Relaxed structures from a DFT study of interstitial P in LiNbO3 (R3c)

They can include metastable forms and reference structures, such as a clean host or a free molecule. Learned potentials proposed many of the starting structures, and made any amorphous part.

A periodic cell (Li38Nb38O114P, charge +3), relaxed in r2SCAN:
191
Lattice="7.7065 10.3818 4.6279 12.8441 -1.4831 -4.6279 -5.1376 11.8649 -4.6279" pbc="T T T"
O 6.007 10.358 -7.844
O 8.557 11.65 -7.733
O 8.452 8.921 -7.61
Li 10.312 8.871 -6.923
Li 7.704 13.344 -6.942
Li 5.139 8.899 -6.655
Nb 2.561 10.415 -6.252
Nb 7.74 10.373 -6.253
Nb 10.248 14.819 -6.251
Nb 10.301 5.923 -6.228
O 9.291 4.579 -5.356
O 11.982 5.747 -5.359
O 6.816 5.776 -5.414
O 4.467 7.478 -5.39
O 9.631 7.482 -5.371
O 1.595 9.008 -5.414
O 6.706 9.029 -5.39
O 11.862 9.036 -5.375
O -0.869 10.205 -5.377
O 4.243 10.193 -5.391
O 7.004 11.914 -5.413
O 12.161 11.928 -5.362
O 4.119 13.499 -5.371
O 9.272 13.451 -5.377
O 11.926 14.634 -5.386
O 6.803 14.656 -5.357
O 12.151 3.016 -5.35
O 9.368 10.228 -5.348
O 1.874 11.898 -5.347
O 9.551 16.345 -5.333
O 11.812 17.75 -5.291
Nb 12.845 19.281 -4.76
Li 12.878 16.22 -4.688
Li 10.277 3.022 -4.61
Li 2.579 7.406 -4.648
Li 7.713 7.429 -4.65
Li 12.858 7.41 -4.629
Li 0.003 11.864 -4.625
Li 5.124 11.865 -4.649
Li 10.273 11.865 -4.626
Li 7.658 16.289 -4.61
Nb -2.588 13.359 -3.954
Nb 12.863 13.36 -3.954
Nb 10.227 0.1 -3.913
Nb 7.697 4.46 -3.942
Nb 12.845 4.456 -3.918
Nb 0.014 8.902 -3.943
Nb 5.138 8.9 -3.931
Nb 10.295 8.882 -3.92
Nb 7.702 13.335 -3.943
Nb 2.573 13.374 -3.92
Nb 10.214 17.706 -3.915
Nb 15.523 17.789 -3.914
O 13.672 17.8 -3.216
O 11.148 19.305 -3.217
O 3.554 3.072 -3.057
O 8.7 3.118 -3.056
O 13.843 3.075 -3.061
O 6.024 4.28 -3.055
O 3.238 5.98 -3.077
O 8.393 6.009 -3.077
O 1.008 7.527 -3.077
O 11.303 7.535 -3.053
O -1.649 8.706 -3.055
O 8.617 8.715 -3.076
O 13.806 8.694 -3.053
O 0.694 10.442 -3.055
O 10.977 10.441 -3.057
O 3.559 12.006 -3.077
O 8.696 11.977 -3.055
O 13.845 12.006 -3.065
O 0.883 13.185 -3.057
O 6.013 13.164 -3.077
O 16.292 13.173 -3.061
O -1.905 14.887 -3.066
O 3.236 14.922 -3.054
O 8.364 14.874 -3.056
O 13.516 14.945 -3.105
O 0.983 16.511 -3.053
O 8.6 -0.105 -2.982
O 5.827 1.534 -3.048
O 10.984 1.579 -3.025
O 11.173 4.291 -3.041
O 13.558 5.982 -3.04
O 6.13 7.55 -3.049
O 3.473 8.717 -3.049
O 5.812 10.433 -3.048
O 16.122 10.433 -3.046
O -1.586 11.987 -3.047
O 11.172 13.179 -3.048
O 6.112 16.431 -3.041
O 11.206 16.4 -2.982
O 16.426 16.396 -3.025
O 8.556 17.623 -3.025
O 3.455 17.652 -3.039
Li 5.126 5.95 -2.388
Li 2.591 10.385 -2.387
Li 7.699 10.363 -2.387
Li 7.713 1.528 -2.294
Li 0 5.921 -2.316
Li 10.287 5.939 -2.316
Li 15.46 5.964 -2.275
Li 12.864 10.368 -2.32
Li 5.127 14.84 -2.316
Li 10.234 14.815 -2.294
Li 15.41 14.837 -2.313
Li 0.004 14.856 -2.321
Li 7.714 19.281 -2.313
Nb 5.146 2.908 -1.666
Nb -0.054 11.887 -1.665
Nb 10.322 11.901 -1.666
Nb -0.045 2.966 -1.612
Nb 10.271 2.994 -1.6
Nb 2.522 7.401 -1.633
Nb 7.744 7.382 -1.633
Nb 12.869 7.377 -1.612
Nb 5.15 11.916 -1.633
Nb 15.417 11.896 -1.622
Nb 7.686 16.297 -1.6
Nb 12.82 16.291 -1.625
Nb 2.592 16.355 -1.612
Nb 5.163 20.746 -1.622
O 1.916 0.046 -0.758
O 1.656 2.753 -0.753
O 4.242 7.203 -0.819
O 7.056 8.97 -0.817
O 12.204 8.958 -0.752
O 4.118 10.527 -0.818
O 14.418 10.535 -0.758
O 1.556 14.99 -0.752
O 4.142 1.602 -0.734
O 6.796 2.789 -0.747
O 4.426 4.488 -0.733
O 9.585 4.538 -0.731
O 1.568 6.026 -0.747
O 6.724 6.064 -0.737
O 11.866 6.051 -0.722
O 9.413 7.244 -0.748
O 14.545 7.208 -0.744
O 1.893 8.944 -0.736
Li 5.138 8.9 -0.726
O 17.174 9.078 -0.663
O 9.314 10.488 -0.732
O 19.52 10.498 -0.742
O 1.675 11.722 -0.733
O 6.801 11.69 -0.735
O 11.957 11.686 -0.735
O 17.087 11.738 -0.704
O 4.435 13.43 -0.747
O 9.603 13.39 -0.747
O 14.719 13.425 -0.748
O 6.693 14.932 -0.731
O 11.881 14.955 -0.719
O 9.371 16.098 -0.743
O 4.243 16.151 -0.722
O 7.027 17.846 -0.728
O 1.901 17.893 -0.743
O 4.192 19.38 -0.703
O 1.843 20.634 -0.663
Li 0.065 0.077 -0.06
Li 15.315 8.918 -0.059
Li 2.5 4.412 -0.027
Li 7.706 4.465 0
Li 10.344 8.859 -0.027
Li 7.695 13.341 0
Li 2.57 13.428 -0.027
Li 12.845 13.351 0.002
Li 5.186 17.769 0.018
Nb 5.051 5.829 0.578
Nb 7.84 10.359 0.58
Nb 2.523 10.51 0.579
Nb 10.27 5.932 0.71
Nb 12.844 10.359 0.674
Nb 5.142 14.828 0.71
Nb 10.251 14.823 0.708
O 5.791 7.599 1.438
O 3.685 8.986 1.438
O 5.939 10.116 1.439
O 13.892 9.003 1.523
O 3.456 5.782 1.582
O 10.969 7.487 1.566
O 8.68 9.003 1.583
O 11.182 10.19 1.563
O 8.332 11.877 1.576
O 6.108 13.448 1.589
O 8.579 14.625 1.574
O 5.836 16.359 1.586
P 5.138 8.9 2.015
Li 10.253 11.857 2.308
Li 7.657 7.443 2.355
Li 5.141 11.81 2.355

A periodic cell (Li38Nb38O114P, charge +5), relaxed in r2SCAN:
191
Lattice="7.7065 10.3818 4.6279 12.8441 -1.4831 -4.6279 -5.1376 11.8649 -4.6279" pbc="T T T"
Li 7.716 10.379 -9.219
O 8.39 8.963 -7.683
O 6.144 10.52 -7.682
O 8.63 11.715 -7.658
Li 5.151 8.911 -7.005
Li 10.237 8.884 -6.955
Li 7.665 13.356 -6.941
Nb 7.763 10.434 -6.274
Nb 10.295 5.904 -6.232
Nb 2.563 10.419 -6.23
Nb 10.218 14.809 -6.22
O 12.268 3.06 -5.382
O 6.847 5.741 -5.356
O 11.995 5.739 -5.368
O 4.483 7.475 -5.369
O 1.561 9.044 -5.369
O 6.747 9.022 -5.366
O 11.837 9.005 -5.376
O -0.911 10.233 -5.366
O 4.246 10.224 -5.366
O 9.397 10.184 -5.357
O 7.039 11.923 -5.359
O 12.16 11.907 -5.356
O 1.882 11.957 -5.354
O 6.834 14.623 -5.377
O 11.933 14.666 -5.4
O 9.317 4.55 -5.338
Li 2.57 7.417 -5.312
O 9.61 7.452 -5.346
O 4.146 13.477 -5.346
O 9.305 13.47 -5.34
O 9.597 16.37 -5.33
O 11.852 17.924 -5.331
Li 10.248 2.901 -4.653
Li 7.75 7.382 -4.68
Li 12.825 7.404 -4.704
Li 0.008 11.921 -4.679
Li 5.123 11.883 -4.628
Li 10.265 11.858 -4.591
Li 7.702 16.31 -4.633
Li 12.85 16.314 -4.634
Nb 12.8 4.35 -4.001
Nb 10.32 8.846 -3.951
Nb 5.277 8.942 -4.034
Nb -0.109 9 -4.034
Nb -2.548 13.413 -3.951
Nb 10.26 -0.008 -3.93
Nb 7.734 4.444 -3.922
Nb 7.675 13.348 -3.895
Nb 2.56 13.377 -3.92
Nb 12.844 13.366 -3.931
Nb 10.275 17.797 -3.857
Nb 15.427 17.772 -3.895
O 13.967 5.909 -3.215
O 8.593 -0.18 -3.057
O 10.948 1.562 -3.085
O 13.859 3.078 -3.066
O 3.356 5.94 -3.082
O 0.895 7.472 -3.082
O 11.342 7.479 -3.095
O 8.609 8.713 -3.06
O 13.718 8.709 -3.063
O 3.453 8.836 -3.082
O -1.574 12 -3.06
O 8.704 11.985 -3.054
O 13.859 11.988 -3.084
O 11.175 13.15 -3.054
O 13.527 14.898 -3.058
O -1.873 14.982 -3.095
O 6.136 16.433 -3.056
O 3.45 17.601 -3.084
O 5.831 1.551 -3.02
O 3.573 3.081 -3.049
O 8.738 3.092 -3.049
O 6.055 4.247 -3.041
O 11.239 4.323 -3.004
O 8.378 5.994 -3.026
O 6.089 7.554 -3.034
O -1.688 8.718 -3.049
O 0.688 10.397 -3.034
O 10.965 10.399 -3.032
O 16.105 10.356 -3.005
O 5.823 10.453 -3.049
O 3.571 12.019 -3.042
O 16.29 13.139 -3.046
O 0.896 13.16 -3.024
O 6.017 13.176 -3.02
O 3.23 14.92 -3.047
O 8.378 14.887 -3.044
O 11.261 16.44 -2.996
O 16.408 16.424 -3.019
O 0.914 16.471 -3.005
O 8.607 17.626 -2.995
O 13.745 17.613 -3.042
O 10.959 19.331 -2.997
Li -0.109 5.873 -2.422
Li 5.242 5.869 -2.422
Li 2.571 10.505 -2.422
Li 10.278 14.815 -2.377
Li 7.689 19.288 -2.379
Li 7.721 1.498 -2.314
Li 10.298 5.925 -2.283
Li 7.711 10.424 -2.328
Li 12.869 10.414 -2.313
Li 5.119 14.839 -2.315
Li 15.417 14.814 -2.314
Li -0.005 14.855 -2.283
Nb 2.567 7.416 -2.235
Li 15.413 5.933 -1.832
Nb 7.764 7.479 -1.671
Nb -0.085 11.884 -1.671
Nb 10.279 2.945 -1.601
Nb 5.153 2.998 -1.604
Nb 18.029 7.378 -1.593
Nb 12.853 7.477 -1.591
Nb 10.293 11.789 -1.647
Nb 5.103 11.864 -1.605
Nb 15.391 11.872 -1.6
Nb 2.585 16.33 -1.6
Nb 7.677 16.292 -1.6
Nb 12.879 16.3 -1.601
Nb 5.063 20.787 -1.646
O 9.621 4.516 -0.757
O 6.628 6.131 -0.756
O 11.873 6.065 -0.769
O 17.297 8.936 -0.771
O 1.652 11.574 -0.755
O 17.081 11.66 -0.757
O 1.555 14.974 -0.757
O 1.895 0.082 -0.728
O 4.155 1.632 -0.719
O 1.695 2.784 -0.749
O 6.817 2.827 -0.711
O 4.448 4.553 -0.74
O 9.369 7.246 -0.73
O 14.516 7.237 -0.702
O 12.148 8.938 -0.712
O 7.018 8.977 -0.749
O 4.111 10.476 -0.739
O 9.26 10.501 -0.728
O 14.385 10.501 -0.747
O 19.572 10.511 -0.728
O 6.787 11.684 -0.721
O 11.944 11.674 -0.733
O 4.42 13.39 -0.71
O 9.578 13.377 -0.739
O 14.735 13.403 -0.717
O 6.687 14.933 -0.725
O 11.869 14.942 -0.737
O 4.239 16.135 -0.718
O 9.37 16.113 -0.739
O 7.005 17.848 -0.738
O 1.902 17.889 -0.748
O 4.137 19.416 -0.732
O 1.664 20.607 -0.713
O 1.833 6.248 -0.558
O 3.948 7.363 -0.556
O 1.926 8.638 -0.557
Li 2.59 4.439 -0.077
Li 5.136 8.922 -0.078
Li 7.655 13.328 -0.052
Li 7.776 4.456 -0.019
Li 10.272 8.91 0.038
Li 15.412 8.905 -0.005
Li 2.527 13.406 -0.02
Li 12.865 13.351 0
Li 5.128 17.779 0
P 2.57 7.416 0.461
Nb 5.246 5.945 0.628
Nb 2.504 10.471 0.628
Nb 10.241 14.688 0.595
Nb 10.29 5.924 0.697
Nb 7.638 10.37 0.676
Nb 12.858 10.41 0.733
Nb 5.116 14.811 0.708
O 3.313 6.173 1.415
O 3.273 8.682 1.415
O 5.944 10.17 1.532
O 5.82 7.498 1.563
O 10.935 7.48 1.574
O 8.66 9.037 1.597
O 13.839 9.033 1.584
O 11.164 10.203 1.575
O 8.376 11.922 1.566
O 6.137 13.48 1.604
O 8.634 14.681 1.596
O 5.788 16.366 1.587
Li 7.721 7.379 2.315
Li 10.308 11.842 2.301
Li 5.119 11.852 2.346
Nb 7.732 13.266 2.957

A periodic cell (Li38Nb38O114P, charge +4, atomic moments summing to 0.7 μB), relaxed in r2SCAN:
191
Lattice="7.7065 10.3818 4.6279 12.8441 -1.4831 -4.6279 -5.1376 11.8649 -4.6279" pbc="T T T"
O 5.986 10.348 -7.835
O 8.55 11.655 -7.735
O 8.432 8.936 -7.65
Li 10.293 8.864 -6.931
Li 7.704 13.346 -6.932
Li 5.138 8.899 -6.628
Nb 2.56 10.414 -6.258
Nb 7.741 10.373 -6.258
Nb 10.255 14.81 -6.26
Nb 10.307 5.925 -6.224
O 12.15 3.013 -5.351
O 9.288 4.585 -5.356
O 11.981 5.748 -5.354
O 6.81 5.773 -5.411
O 4.46 7.475 -5.391
O 9.629 7.487 -5.377
O 1.596 9.013 -5.41
O 6.711 9.024 -5.391
O 11.865 9.035 -5.374
O -0.876 10.203 -5.375
O 4.245 10.199 -5.392
O 9.368 10.219 -5.359
O 1.881 11.9 -5.357
O 7.008 11.908 -5.409
O 12.159 11.933 -5.367
O 4.114 13.495 -5.377
O 9.274 13.455 -5.375
O 6.798 14.649 -5.358
O 11.931 14.637 -5.391
O 9.566 16.354 -5.342
O 11.845 17.805 -5.329
Li 7.721 7.426 -4.651
Li 5.12 11.871 -4.65
Li 12.871 16.23 -4.701
Nb 12.846 19.28 -4.669
Li 10.27 3.032 -4.619
Li 2.572 7.399 -4.649
Li 12.858 7.406 -4.627
Li 0.007 11.863 -4.634
Li 10.271 11.86 -4.634
Li 7.652 16.277 -4.62
Nb -2.604 13.366 -3.966
Nb 12.875 13.368 -3.965
Nb 10.231 0.117 -3.93
Nb 12.843 4.447 -3.917
Nb 7.696 4.457 -3.942
Nb 0.012 8.902 -3.942
Nb 5.138 8.899 -3.948
Nb 10.294 8.88 -3.918
Nb 7.702 13.334 -3.943
Nb 2.574 13.374 -3.918
Nb 10.196 17.701 -3.932
Nb 15.536 17.776 -3.931
O 13.676 17.822 -3.206
O 11.165 19.29 -3.207
O 5.832 1.523 -3.052
O 3.556 3.071 -3.067
O 8.704 3.113 -3.061
O 13.844 3.072 -3.061
O 6.022 4.275 -3.056
O 3.236 5.979 -3.072
O 8.383 6.008 -3.074
O 1.013 7.533 -3.073
O 11.303 7.533 -3.053
O -1.656 8.704 -3.061
O 8.617 8.714 -3.07
O 13.807 8.689 -3.058
O 0.691 10.444 -3.056
O 10.975 10.443 -3.067
O -1.597 11.984 -3.052
O 3.559 12.006 -3.071
O 8.699 11.978 -3.056
O 13.845 12.005 -3.07
O 0.881 13.183 -3.068
O 6.017 13.155 -3.073
O 11.177 13.189 -3.051
O 16.289 13.172 -3.061
O -1.905 14.886 -3.071
O 3.237 14.922 -3.053
O 8.364 14.88 -3.062
O 13.522 14.947 -3.108
O 0.985 16.515 -3.058
O 8.595 -0.132 -3.021
O 10.987 1.561 -3.017
O 11.17 4.281 -3.04
O 13.556 5.977 -3.038
O 6.12 7.565 -3.028
O 3.492 8.716 -3.028
O 5.802 10.416 -3.026
O 16.122 10.426 -3.044
O 6.12 16.433 -3.041
O 11.23 16.409 -3.022
O 16.408 16.399 -3.016
O 8.568 17.634 -3.017
O 3.459 17.653 -3.037
Li 5.125 5.944 -2.416
Li 2.585 10.386 -2.416
Li 7.703 10.365 -2.415
Li 7.726 1.515 -2.303
Li -0.002 5.922 -2.319
Li 10.285 5.936 -2.32
Li 15.45 5.954 -2.284
Li 12.858 10.361 -2.33
Li 5.128 14.839 -2.32
Li 10.237 14.832 -2.304
Li 15.411 14.834 -2.303
Li 0.012 14.854 -2.33
Li 7.711 19.279 -2.304
Nb 5.156 2.877 -1.684
Nb -0.086 11.891 -1.685
Nb 10.341 11.924 -1.684
Nb -0.053 2.963 -1.62
Nb 10.264 2.996 -1.596
Nb 2.519 7.397 -1.627
Nb 7.747 7.38 -1.627
Nb 12.873 7.371 -1.62
Nb 5.147 11.918 -1.626
Nb 15.406 11.891 -1.631
Nb 7.686 16.289 -1.597
Nb 12.82 16.288 -1.63
Nb 2.593 16.361 -1.62
Nb 5.165 20.755 -1.631
Li 5.138 8.9 -1.033
O 1.909 0.047 -0.761
O 1.653 2.749 -0.757
O 4.244 7.211 -0.803
O 7.047 8.967 -0.8
O 12.206 8.956 -0.757
O 4.124 10.518 -0.801
O 14.417 10.528 -0.763
O 1.556 14.993 -0.756
O 4.136 1.596 -0.739
O 6.793 2.791 -0.747
O 4.41 4.472 -0.741
O 9.583 4.536 -0.726
O 1.565 6.024 -0.744
O 11.868 6.049 -0.723
O 6.719 6.065 -0.731
O 9.415 7.244 -0.744
O 14.55 7.207 -0.744
O 1.895 8.945 -0.73
O 17.204 9.02 -0.7
O 9.334 10.482 -0.74
O 19.517 10.493 -0.743
O 1.668 11.742 -0.741
O 6.8 11.684 -0.73
O 11.961 11.683 -0.739
O 17.087 11.72 -0.713
O 4.433 13.432 -0.744
O 9.6 13.387 -0.746
O 14.722 13.419 -0.747
O 6.693 14.931 -0.726
O 11.873 14.958 -0.73
O 9.375 16.097 -0.749
O 4.242 16.153 -0.723
O 7.034 17.844 -0.729
O 1.898 17.897 -0.744
O 4.177 19.386 -0.711
O 1.779 20.635 -0.701
Li 15.327 8.917 -0.074
Li 2.48 4.402 -0.038
Li 7.707 4.466 0
Li 10.359 8.847 -0.038
Li 7.691 13.34 0.001
Li 2.572 13.447 -0.038
Li 12.842 13.353 -0.007
Li 5.197 17.77 0.004
Nb 5.032 5.788 0.543
Nb 7.882 10.363 0.544
Nb 2.495 10.543 0.543
Nb 10.276 5.933 0.711
Nb 12.845 10.342 0.662
Nb 5.135 14.833 0.712
Nb 10.249 14.823 0.709
O 5.806 7.591 1.464
O 3.669 8.973 1.467
O 13.89 8.994 1.52
O 5.934 10.134 1.466
O 3.46 5.784 1.584
O 10.969 7.487 1.567
O 8.675 9.004 1.585
O 11.18 10.187 1.559
O 8.326 11.876 1.57
O 6.104 13.451 1.59
O 8.578 14.624 1.575
O 5.829 16.365 1.588
P 5.137 8.899 1.879
Li 7.669 7.438 2.345
Li 5.137 11.822 2.344
Li 10.249 11.864 2.299
Li 7.765 10.448 4.554

A periodic cell (Li38Nb38O114P, charge -2, atomic moments summing to 0.9 μB), relaxed in r2SCAN:
191
Lattice="7.7065 10.3818 4.6279 12.8441 -1.4831 -4.6279 -5.1376 11.8649 -4.6279" pbc="T T T"
O 6.203 10.428 -7.755
O 8.441 8.898 -7.677
O 8.676 11.608 -7.666
Li 5.143 8.9 -6.961
Li 10.324 8.926 -6.957
O 5.373 12.776 -6.829
Li 8.084 13.203 -6.72
Nb 10.282 5.96 -6.281
Nb 7.711 10.336 -6.288
Nb 2.566 10.434 -6.291
Nb 10.318 14.886 -6.246
O 9.241 4.606 -5.4
O 11.967 5.724 -5.384
O 6.793 5.769 -5.356
O 4.429 7.487 -5.367
O 9.605 7.455 -5.356
O 1.558 9.037 -5.395
O 6.696 9.003 -5.382
O 11.857 9.04 -5.384
O -0.908 10.198 -5.38
O 4.241 10.24 -5.393
O 9.406 10.161 -5.392
O 1.884 11.942 -5.353
O 12.133 11.945 -5.351
O 11.999 14.686 -5.359
O 9.592 16.399 -5.357
O 11.854 17.903 -5.375
O 7.189 11.879 -5.318
O 9.349 13.519 -5.331
O 6.83 14.647 -5.307
O 3.997 13.726 -5.201
O 12.018 2.847 -5.05
Li 10.041 2.939 -5.128
Li 5.161 12.008 -5.043
Li 2.552 7.445 -4.641
Li 7.703 7.421 -4.623
Li 12.837 7.473 -4.645
Li 0.003 11.887 -4.62
Li 10.246 11.863 -4.623
Li 7.705 16.322 -4.617
Li 12.851 16.34 -4.613
Nb 0.029 8.938 -3.969
Nb -2.541 13.355 -3.977
Nb 10.25 -0.05 -3.949
Nb 7.695 4.457 -3.938
Nb 12.871 4.579 -3.89
Nb 5.131 8.936 -3.945
Nb 10.299 8.925 -3.95
Nb 2.619 13.358 -3.916
Nb 7.694 13.387 -3.903
Nb 12.82 13.379 -3.925
Nb 10.272 17.808 -3.924
Nb 15.405 17.782 -3.939
P 11.644 1.874 -3.651
O 8.427 -0.251 -3.153
O 3.531 3.09 -3.057
O 8.693 3.1 -3.064
O 6.012 4.276 -3.061
O 3.252 6.004 -3.052
O 8.375 6.004 -3.073
O 13.604 6.098 -3.052
O 1.006 7.553 -3.087
O 6.114 7.557 -3.073
O 11.29 7.561 -3.055
O -1.664 8.708 -3.064
O 3.456 8.744 -3.061
O 8.606 8.723 -3.073
O 0.696 10.443 -3.056
O 10.954 10.463 -3.052
O 16.08 10.452 -3.092
O -1.542 11.976 -3.083
O 13.805 11.975 -3.073
O 11.268 16.432 -3.052
O 16.408 16.416 -3.063
O 5.819 1.551 -3.047
O 13.961 3.237 -3.049
O 13.735 8.771 -3.05
O 5.84 10.439 -3.043
O 3.534 11.971 -3.003
O 8.717 12.004 -3.042
O 0.856 13.193 -3.043
O 6.032 13.187 -3.038
O 11.165 13.203 -3.021
O 16.299 13.182 -3.029
O -1.889 14.892 -3.038
O 8.423 14.901 -3.023
O 13.531 14.891 -3.026
O 0.988 16.44 -3.038
O 6.135 16.424 -3.039
O 3.444 17.613 -3.046
O 8.599 17.619 -3.042
O 13.732 17.618 -3.047
O 10.97 19.31 -3.029
O 11.237 4.505 -2.939
O 3.223 14.895 -2.942
Li 0.028 5.993 -2.371
Li 7.727 10.394 -2.351
Li 7.722 1.478 -2.307
Li 5.129 5.955 -2.331
Li 10.234 5.996 -2.265
Li 15.442 5.965 -2.297
Li 2.55 10.387 -2.299
Li 12.805 10.387 -2.305
Li 0.006 14.833 -2.335
Li 5.127 14.836 -2.319
Li 15.41 14.844 -2.298
Li 10.274 14.852 -2.284
Li 7.657 19.27 -2.344
Nb 10.384 2.914 -1.792
Nb 15.33 11.842 -1.65
Nb 5.119 20.717 -1.656
Nb 5.131 2.988 -1.614
Nb 2.57 7.421 -1.634
Nb 7.709 7.426 -1.643
Nb 17.984 7.404 -1.628
Nb 12.849 7.454 -1.592
Nb 0.001 11.93 -1.645
Nb 5.127 11.853 -1.635
Nb 10.251 11.88 -1.602
Nb 2.565 16.308 -1.593
Nb 7.697 16.322 -1.607
Nb 12.82 16.326 -1.603
O 1.891 0.039 -0.763
O 4.154 1.585 -0.772
O 9.651 4.573 -0.759
O 6.72 6.047 -0.769
O 1.536 6.063 -0.779
O 4.236 7.252 -0.751
O 9.374 7.263 -0.761
O 1.874 8.967 -0.757
O 6.995 8.955 -0.769
O 9.277 10.488 -0.753
O 14.355 10.488 -0.76
O 17.001 11.585 -0.794
O 1.672 11.688 -0.754
O 1.705 2.788 -0.72
O 6.735 2.846 -0.674
O 4.417 4.528 -0.742
O 11.911 6.101 -0.69
O 14.531 7.273 -0.716
O 17.249 8.888 -0.74
O 12.129 8.994 -0.749
O 4.151 10.497 -0.739
O 6.81 11.695 -0.744
O 11.932 11.716 -0.73
O 4.465 13.404 -0.728
O 9.558 13.412 -0.712
O 14.718 13.405 -0.739
O 6.714 14.948 -0.735
O 1.581 14.954 -0.699
O 11.833 14.963 -0.728
O 9.375 16.147 -0.72
O 4.246 16.171 -0.712
O 1.857 17.863 -0.732
O 7.004 17.851 -0.739
O 4.133 19.373 -0.744
O 1.68 20.57 -0.749
Li 7.777 4.429 -0.039
Li 2.526 4.461 -0.002
Li 5.122 8.898 0.003
Li 10.269 8.866 0.024
Li 15.396 8.926 -0.001
Li 2.56 13.33 -0.018
Li 7.673 13.351 -0.018
Li 12.819 13.361 0.015
Li 5.145 17.813 -0.003
Nb 10.235 5.849 0.648
Nb 5.168 5.926 0.679
Nb 7.678 10.346 0.657
Nb 2.554 10.38 0.685
Nb 12.818 10.392 0.712
Nb 5.116 14.83 0.689
Nb 10.241 14.837 0.718
O 5.841 7.48 1.544
O 10.92 7.474 1.544
O 6.006 10.192 1.537
O 3.518 5.803 1.6
O 3.554 9.018 1.561
O 8.678 8.986 1.559
O 13.756 8.999 1.584
O 11.139 10.217 1.562
O 8.432 11.866 1.565
O 6.113 13.504 1.605
O 8.575 14.672 1.626
O 5.841 16.346 1.607
Li 7.705 7.401 2.304
Li 10.31 11.832 2.328
Li 5.106 11.863 2.306
Nb 7.748 13.178 2.924
O 6.629 11.833 3.702
Li 7.696 10.364 4.586
